Relaxed structures: Ba2LaRuO6

The amount of Lu in Ba2LaRuO6 was varied, by putting it in place of one Ba atom in cells of 40 and 20 atoms. In each cell the atoms and the lattice relaxed.

Ba2LaRuO6 (P-1), spin-polarized, not the ground state, relaxed in PBEsol:
{"group": "P-1", "cell": {"a": 5.962, "b": 5.969, "c": 6.014, "alpha": 60.54, "beta": 60.82, "gamma": 60.23}, "sites": [["Ba", "2i", 0.2481, 0.2488, 0.2579], ["La", "1a", 0, 0, 0], ["O", "2i", 0.2381, 0.3066, 0.6976], ["O", "2i", 0.2475, 0.7676, 0.6874], ["O", "2i", 0.3331, 0.7229, 0.2143], ["Ru", "1h", 0.5, 0.5, 0.5]]}

Lu substituting for Ba in Ba2LaRuO6 (P-1), 12.5% Lu, spin-polarized, not the ground state, relaxed in PBEsol:
40
Lattice="0.0161 6.8618 4.9374 -5.9323 -3.4852 4.9233 8.8443 1.7812 4.9426" pbc="T T T"
O 0.504 1.687 1.485
Ru -3.022 -1.709 2.599
O 2.763 0.224 3.053
Ba 0.063 0.063 3.687
O 1.258 2.713 3.867
La 3.049 1.667 4.955
O 4.863 0.632 5.935
O -1.124 0.73 5.919
O 1.734 5.686 5.927
Ba 0.068 3.399 6.162
Ba 5.896 3.505 6.242
O 4.527 5.776 6.348
Lu -3.151 -1.597 6.434
O -4.171 0.453 6.434
O 1.56 0.661 6.431
O 3.149 3.433 6.476
O -2.67 3.397 6.701
O -1.325 5.783 6.713
Ru -0.046 -0.026 7.335
Ru 2.955 5.191 7.339
Ru -5.85 -0.094 7.373
O -1.762 -0.787 8.039
O 4.144 -0.608 8.269
O -0.216 1.647 8.349
O 5.535 1.849 8.296
O 7.385 4.45 8.339
O 1.429 4.532 8.392
Ba 5.929 6.883 8.439
Ba -2.98 1.612 8.623
Ba 2.88 1.735 8.607
O 1.002 -0.782 8.818
O 4.143 4.698 8.826
O -2.217 4.689 9.393
La -0.156 3.502 9.773
La 5.898 3.539 9.888
La 8.818 8.605 9.899
O 1.782 2.383 10.934
Ba 2.89 5.116 11.17
O 0.221 5.156 11.315
O 2.808 3.365 13.284

Lu substituting for Ba in Ba2LaRuO6 (P-1), 25% Lu, spin-polarized, not the ground state, relaxed in PBEsol:
20
Lattice="-2.9999 5.1748 -0.0025 -0.0039 -3.4579 4.8803 8.7709 5.0817 -0.0549" pbc="T T T"
La 0.119 0.069 0.05
O -1.166 3.96 0.954
O 4.498 4.007 1.016
Ba 5.774 6.802 1.16
O 7.309 3.932 1.266
Lu 3.431 1.989 1.411
O 1.757 3.464 1.462
O 2.712 6.763 1.471
O -0.14 1.628 1.759
Ru -0.052 3.427 2.428
Ru 5.826 3.375 2.398
O 3.071 0.268 2.784
O 5.793 5.1 3.3
O 4.216 2.767 3.449
O -1.656 3.066 3.422
Ba -0.192 -0.111 3.588
Ba 2.867 5.119 3.629
O 7.046 2.639 3.727
O 0.881 3.034 4.212
La 2.692 1.56 4.772

Lu substituting for Ba in Ba2LaRuO6 (P-1), 25% Lu, spin-polarized, not the ground state, relaxed in r2SCAN:
20
Lattice="-3.0269 5.2234 -0.0015 -0.0054 -3.4903 4.926 8.815 5.1093 -0.0722" pbc="T T T"
La 0.119 0.069 0.049
O -1.164 3.98 0.967
O 4.514 4.052 1.012
Ba 5.755 6.826 1.141
O 7.345 3.956 1.247
Lu 3.503 2.031 1.443
O 1.757 3.481 1.493
O 2.732 6.805 1.464
O -0.153 1.654 1.788
Ru 5.852 3.393 2.408
Ru -0.063 3.453 2.446
O 3.094 0.251 2.791
O 5.803 5.14 3.324
O -1.671 3.103 3.432
O 4.231 2.775 3.493
Ba -0.236 -0.136 3.603
Ba 2.89 5.165 3.662
O 7.079 2.632 3.752
O 0.862 3.072 4.24
La 2.683 1.557 4.805
